Relaxed structures: HfN

In HfN, one N atom in 16 was replaced by C, O or S. All runs used one cell of 32 atoms, in which the atoms and the lattice relaxed.

O substituting for N in HfN (Fm-3m), 1 in 16, relaxed in PBEsol (Quantum ESPRESSO):
{"group": "Im-3m", "cell": {"a": 8.999}, "sites": [["Hf", "8c", 0.25, 0.25, 0.25], ["Hf", "12d", 0, 0.25, 0.5], ["Hf", "12e", 0, 0, 0.2598], ["N", "6b", 0, 0, 0.5], ["N", "24h", 0, 0.2486, 0.2486], ["O", "2a", 0, 0, 0]]}
